Relaxed structures: TiO2

Superlattices of TiO2 and HfO2 were built with (001) interfaces. Each has n planes of Ti and then n of Hf, and n was varied. Each stands free: its atoms and lattice relaxed, so the two kinds of layer share one in-plane lattice. The two pure crystals are given unstrained, in the same structure.

HfTiO4 (I-4m2), 1 + 1 superlattice, relaxed in PBE (VASP):
{"group": "I-4m2", "cell": {"a": 3.911, "c": 10.149}, "sites": [["Hf", "2a", 0, 0, 0], ["O", "4e", 0, 0, 0.212], ["O", "4f", 0, 0.5, 0.554], ["Ti", "2d", 0, 0.5, 0.75]]}

HfTiO4 (Pmma), 2 + 2 superlattice, relaxed in PBE (VASP):
{"group": "Pmma", "cell": {"a": 3.92, "b": 3.904, "c": 10.14}, "sites": [["Hf", "2e", 0.25, 0, 0.3654], ["O", "2e", 0.25, 0, 0.1532], ["O", "2e", 0.25, 0, 0.5787], ["O", "2f", 0.25, 0.5, 0.3114], ["O", "2f", 0.25, 0.5, 0.921], ["Ti", "2f", 0.25, 0.5, 0.1139]]}
